Crystal record: P2Se (P21/m)

The starting structure is a calculated one from the Alexandria database (agm002120101).

Method
Structure relaxed by r2SCAN+D3(BJ) in the program VASP. Also run on that structure: the hybrid HSE06+D3(BJ) (VASP). Relaxed separately: rev-vdW-DF2 (Quantum ESPRESSO).

Computing times, on virtual CPUs of a shared Intel Xeon server
Method | k-points | One run
r2SCAN+D3(BJ) (VASP) | 8×11×5 | not given
r2SCAN+D3(BJ) (GPAW) | 8×11×5 | 3 min on 4 CPUs
rev-vdW-DF2 (Quantum ESPRESSO) | 8×11×5 | not given
r2SCAN+rVV10 (VASP) | 8×11×5 | not given
Hartree-Fock (VASP) | 4×6×3 | not given
HSE06+D3(BJ) (VASP) | 8×10×6 | not given
One run is the wall time to compute the 6-atom cell from scratch, at fixed geometry with those k-points, plus any analysis of its bands, orbitals and charges, which differs between methods. HSE06+D3(BJ) (VASP) takes its exact exchange from every second k-point along each axis.

The HSE06+D3(BJ) k-mesh misses a band edge, which was reached by a step of 0.10 eV along the r2SCAN+D3(BJ) bands. The formation energy's elemental references include orthorhombic P.

Structure
The crystal is monoclinic (P21/m). Its primitive cell in POSCAR format:
P2Se
1.0
5.2536 0 0.044
0 3.3797 0
-2.294 0 7.0752
P Se
4 2
Direct
0.0313 0.75 0.1045
0.9687 0.25 0.8955
0.6186 0.75 0.1333
0.3814 0.25 0.8667
0.3112 0.75 0.6451
0.6888 0.25 0.3549

Properties
Property | Method and value
Band gap (eV) | r2SCAN+D3(BJ) gives 0.31, HSE06+D3(BJ) gives 0.66, rev-vdW-DF2 gives 0.18
Formation energy (eV/atom) | r2SCAN+D3(BJ) gives −0.014, rev-vdW-DF2 gives −0.009
Volume per atom (Å³) | r2SCAN+D3(BJ) gives 20.99, rev-vdW-DF2 gives 21.25
Bulk modulus (GPa) | rev-vdW-DF2 gives 31

In r2SCAN+D3(BJ) the gap is indirect; the valence edge is mainly Se p and P p; the conduction edge is mainly P p and Se p. Hartree-Fock typically makes a semiconductor's gap 5.9 eV too wide. Hartree-Fock in the program VASP disagrees on the band gap, giving 5.16 eV. BEEF-vdW in the program VASP disagrees on the volume per atom, giving 23.46 Å³.

Stability
At 0 K, r2SCAN+D3(BJ) finds no imaginary vibration at the zone centre.